Relaxed structures: Ag

A uniaxial stress strained pure Ag along [1-100]. Positive strain is tensile. The atoms and the rest of the lattice relaxed, so that the only stress is the imposed one.

Ag (R-3m), relaxed in LDA (CP2K):
{"group": "R-3m", "cell": {"a": 2.834, "c": 21.112}, "sites": [["Ag", "3a", 0, 0, 0], ["Ag", "6c", 0, 0, 0.2223]]}

Ag (R-3m), -3% uniaxial strain along [1-100], relaxed in r2SCAN (VASP):
{"group": "C2/m", "cell": {"a": 4.85, "b": 2.964, "c": 7.385, "beta": 103.31}, "sites": [["Ag", "2a", 0, 0, 0], ["Ag", "4i", 0.2341, 0, 0.6669]]}

Ag (R-3m), -3% uniaxial strain along [1-100], relaxed in PBEsol (VASP):
{"group": "C2/m", "cell": {"a": 4.788, "b": 2.923, "c": 7.285, "beta": 103.38}, "sites": [["Ag", "2a", 0, 0, 0], ["Ag", "4i", 0.234, 0, 0.6669]]}

Ag (R-3m), -3% uniaxial strain along [1-100], relaxed in LDA (CP2K):
{"group": "C2/m", "cell": {"a": 4.76, "b": 2.903, "c": 7.233, "beta": 103.36}, "sites": [["Ag", "2a", 0, 0, 0], ["Ag", "4i", 0.2331, 0, 0.6669]]}

Ag (R-3m), -1.5% uniaxial strain along [1-100], relaxed in r2SCAN (VASP):
{"group": "C2/m", "cell": {"a": 4.925, "b": 2.92, "c": 7.392, "beta": 103.1}, "sites": [["Ag", "2a", 0, 0, 0], ["Ag", "4i", 0.2276, 0, 0.6669]]}

Ag (R-3m), -1.5% uniaxial strain along [1-100], relaxed in PBEsol (VASP):
{"group": "C2/m", "cell": {"a": 4.862, "b": 2.877, "c": 7.3, "beta": 103.17}, "sites": [["Ag", "2a", 0, 0, 0], ["Ag", "4i", 0.2266, 0, 0.6669]]}

Ag (R-3m), -1.5% uniaxial strain along [1-100], relaxed in LDA (CP2K):
{"group": "C2/m", "cell": {"a": 4.834, "b": 2.86, "c": 7.241, "beta": 103.17}, "sites": [["Ag", "2a", 0, 0, 0], ["Ag", "4i", 0.2268, 0, 0.6669]]}

Ag (R-3m), +1.5% uniaxial strain along [1-100], relaxed in r2SCAN (VASP):
{"group": "C2/m", "cell": {"a": 5.076, "b": 2.87, "c": 7.355, "beta": 103.03}, "sites": [["Ag", "2a", 0, 0, 0], ["Ag", "4i", 0.2188, 0, 0.6669]]}

Ag (R-3m), +1.5% uniaxial strain along [1-100], relaxed in PBEsol (VASP):
{"group": "C2/m", "cell": {"a": 5.011, "b": 2.834, "c": 7.255, "beta": 103.04}, "sites": [["Ag", "2a", 0, 0, 0], ["Ag", "4i", 0.219, 0, 0.6669]]}

Ag (R-3m), +1.5% uniaxial strain along [1-100], relaxed in LDA (CP2K):
{"group": "C2/m", "cell": {"a": 4.982, "b": 2.817, "c": 7.196, "beta": 103.11}, "sites": [["Ag", "2a", 0, 0, 0], ["Ag", "4i", 0.219, 0, 0.6669]]}

Ag (R-3m), +3% uniaxial strain along [1-100], relaxed in r2SCAN (VASP):
{"group": "C2/m", "cell": {"a": 5.151, "b": 2.859, "c": 7.311, "beta": 103.17}, "sites": [["Ag", "2a", 0, 0, 0], ["Ag", "4i", 0.216, 0, 0.6669]]}

Ag (R-3m), +3% uniaxial strain along [1-100], relaxed in PBEsol (VASP):
{"group": "C2/m", "cell": {"a": 5.085, "b": 2.822, "c": 7.214, "beta": 103.15}, "sites": [["Ag", "2a", 0, 0, 0], ["Ag", "4i", 0.2165, 0, 0.667]]}

Ag (R-3m), +3% uniaxial strain along [1-100], relaxed in LDA (CP2K):
{"group": "C2/m", "cell": {"a": 5.055, "b": 2.804, "c": 7.158, "beta": 103.22}, "sites": [["Ag", "2a", 0, 0, 0], ["Ag", "4i", 0.2161, 0, 0.667]]}

Ag (R-3m), +3% uniaxial strain along [1-100], other dimensions held, relaxed in r2SCAN (VASP):
{"group": "C2/m", "cell": {"a": 5.151, "b": 2.887, "c": 7.399, "beta": 103.42}, "sites": [["Ag", "2a", 0, 0, 0], ["Ag", "4i", 0.2175, 0, 0.6669]]}

Ag (R-3m), +3% uniaxial strain along [1-100], other dimensions held, relaxed in PBEsol (VASP):
{"group": "C2/m", "cell": {"a": 5.085, "b": 2.85, "c": 7.297, "beta": 103.43}, "sites": [["Ag", "2a", 0, 0, 0], ["Ag", "4i", 0.218, 0, 0.6669]]}

Ag (R-3m), +3% uniaxial strain along [1-100], other dimensions held, relaxed in LDA (CP2K):
{"group": "C2/m", "cell": {"a": 5.055, "b": 2.834, "c": 7.236, "beta": 103.47}, "sites": [["Ag", "2a", 0, 0, 0], ["Ag", "4i", 0.2179, 0, 0.667]]}
